Relaxed structures: HfSiC2

A uniaxial stress strained HfSiC2 along [11-20]. Positive strain is tensile. Indices refer to the conventional cell of the ordered crystal (P63mc). The atoms and the rest of the lattice relaxed, so that the only stress is the imposed one.

HfSiC2 (P63mc), -3% uniaxial strain along [11-20], relaxed in PBEsol (Quantum ESPRESSO):
{"group": "Cmc2_1", "cell": {"a": 3.243, "b": 5.819, "c": 10.841}, "sites": [["C", "4a", 0, 0.0016, 0.015], ["C", "4a", 0, 0.3295, 0.2354], ["Hf", "4a", 0, 0.0006, 0.3094], ["Si", "4a", 0, 0.3339, 0.0642]]}

HfSiC2 (P63mc), -1.5% uniaxial strain along [11-20], relaxed in PBEsol (Quantum ESPRESSO):
{"group": "Cmc2_1", "cell": {"a": 3.293, "b": 5.806, "c": 10.781}, "sites": [["C", "4a", 0, 0.0004, 0.0152], ["C", "4a", 0, 0.331, 0.2362], ["Hf", "4a", 0, 0, 0.3085], ["Si", "4a", 0, 0.3332, 0.0641]]}

HfSiC2 (P63mc), +1.5% uniaxial strain along [11-20], relaxed in PBEsol (Quantum ESPRESSO):
{"group": "Cmc2_1", "cell": {"a": 3.394, "b": 5.776, "c": 10.657}, "sites": [["C", "4a", 0, 0.0003, 0.5156], ["C", "4a", 0, 0.3363, 0.7377], ["Hf", "4a", 0, 0.0005, 0.8067], ["Si", "4a", 0, 0.3339, 0.564]]}

HfSiC2 (P63mc), +3% uniaxial strain along [11-20], relaxed in PBEsol (Quantum ESPRESSO):
{"group": "Cmc2_1", "cell": {"a": 3.444, "b": 5.757, "c": 10.593}, "sites": [["C", "4a", 0, 0.001, 0.5157], ["C", "4a", 0, 0.3396, 0.7386], ["Hf", "4a", 0, 0.0012, 0.8057], ["Si", "4a", 0, 0.3349, 0.564]]}

HfSiC2 (P63mc), +3% uniaxial strain along [11-20], other dimensions held, relaxed in PBEsol (Quantum ESPRESSO):
{"group": "Cmc2_1", "cell": {"a": 3.444, "b": 5.791, "c": 10.721}, "sites": [["C", "4a", 0, 0.0007, 0.5151], ["C", "4a", 0, 0.338, 0.7382], ["Hf", "4a", 0, 0.0006, 0.8062], ["Si", "4a", 0, 0.3342, 0.5645]]}
